Crystal record: Ca2InNi2 (Immm)

This crystal was built from Ca2MgNi2 (Immm) by replacing Mg by In.

Our DFT code relaxed the cell in r2SCAN, with our DFT code's soft PAW datasets, plane waves to 500 eV, Gaussian smearing of 0.1 eV. A copy was also relaxed with the hybrid HSE06 (our DFT code), PBEsol (our DFT code) and the machine-learned potential PET-OMat-S.

Computing times, on virtual CPUs of a shared AMD EPYC server
Method | k-points | One run
r2SCAN (our DFT code) | 10×10×10 | 85 s on 1 CPU
r2SCAN (VASP) | 10×10×10 | not given
PBEsol (our DFT code) | 10×10×10 | 48 s on 1 CPU
r2SCAN (our DFT code, second run) | 10×10×10 | 41 s on 1 CPU
HSE06 (our DFT code) | 8×8×8 | 44 s on 6 CPUs
PET-OMat-S | n/a | under 1 s on 1 CPU
One run is the wall time to compute the 5-atom cell from scratch, at fixed geometry with those k-points, plus any analysis of its bands, orbitals and charges, which differs between methods.

The properties listed below are for a state with no moment on Ni. HSE06 tends to make a metal's bands too wide and its moments too large, so a GGA is often nearer to measurement. The density of states is a broadened average over interpolated bands, and can be 20% or more from the value at the Fermi level itself.

data_Ca2InNi2
_symmetry_space_group_name_H-M 'Immm'
_symmetry_Int_Tables_number 71
_cell_length_a 4.224
_cell_length_b 5.553
_cell_length_c 8.882
_cell_angle_alpha 90
_cell_angle_beta 90
_cell_angle_gamma 90
loop_
_atom_site_label
_atom_site_fract_x
_atom_site_fract_y
_atom_site_fract_z
In1 0.5 0 0
Ca1 0 0 0.2994
Ni1 0 0.2831 0

At 0 K, r2SCAN finds no imaginary vibration at the zone centre.

Property | r2SCAN | HSE06 | PBEsol | PET-OMat-S
Formation energy (eV/atom) | −0.261 | −0.247 | −0.268 | −0.289
Volume per atom (Å³) | 20.83 | 21.16 | 20.23 | 21.14
Bulk modulus (GPa) | n/a | n/a | 64 | 58
Density of states at E_F (states/eV per atom) | 0.70 | 0.47 | 0.71 | n/a
Shear modulus (GPa) | n/a | n/a | 28 | 27
Debye temperature from elasticity (K) | n/a | n/a | 284 | 283
Highest phonon at Γ (cm⁻¹) | 203 | 200 | 205 | 195

It has no band gap in r2SCAN. It has none in HSE06 either.